Tetragonal Ca2Ir4ZnSn3 from first principles

Ca2Ir4ZnSn3 was derived from Ca2Ir4ZnGe3 (P-4m2) by replacing Ge by Sn.

How was it computed?
We optimised the atoms and lattice with plane-wave r2SCAN in our DFT code, keeping the symmetry. For comparison we relaxed it with the hybrid HSE06 (our DFT code), PBEsol (our DFT code) and the machine-learned potential PET-OMAD-S.

Computing times, on virtual CPUs of a shared AMD EPYC server
Method | k-points | One run
r2SCAN (our DFT code) | 8×8×3 | 1.8 min on 1 CPU
PBEsol (our DFT code) | 8×8×3 | 66 s on 1 CPU
r2SCAN+rVV10 (VASP) | 8×8×3 | not given
HSE06 (our DFT code) | 8×8×3 | 88 s on 8 CPUs
PET-OMAD-S | n/a | under 1 s on 1 CPU
One run is the wall time to compute the 10-atom cell from scratch, at fixed geometry with those k-points, plus any analysis of its bands, orbitals and charges, which differs between methods.

HSE06 tends to make a metal's bands too wide and its moments too large, so a GGA is often nearer to measurement. The density of states is a broadened average over interpolated bands, and can be 20% or more from the value at the Fermi level itself.

Where are the atoms?
The crystal is tetragonal (P-4m2). Its primitive cell in POSCAR format:
Ca2Ir4ZnSn3
1.0
4.3196 0 0
0 4.3196 0
0 0 11.0193
Ca Zn Sn Ir
2 1 3 4
Direct
0 0.5 0.2533
0.5 0 0.7467
0.5 0.5 0.5
0 0 0.5
0 0.5 0.8668
0.5 0 0.1332
0 0 0
0.5 0.5 0
0 0.5 0.6322
0.5 0 0.3678

What does the calculation predict?
Property | r2SCAN | HSE06 | PBEsol | PET-OMAD-S
Formation energy (eV/atom) | −0.473 | −0.491 | −0.389 | −0.385
Volume per atom (Å³) | 20.56 | 20.54 | 20.21 | 20.13
Bulk modulus (GPa) | 122 | n/a | 121 | 115
Density of states at E_F (states/eV per atom) | 0.39 | 0.31 | 0.43 | n/a
Shear modulus (GPa) | 28 | n/a | 26 | 24
Debye temperature from elasticity (K) | 204 | n/a | 195 | 186
Highest phonon at Γ (cm⁻¹) | n/a | n/a | 238 | 235

It has no band gap in r2SCAN, and the states at the Fermi level are mainly Ir d and Sn p. It has none in HSE06 either.

What is known of its stability?
At 0 K, PBEsol finds no imaginary vibration at the zone centre, though PET-OMAD-S finds it unstable, with imaginary vibration in a supercell of 40 atoms (down to 29i cm⁻¹).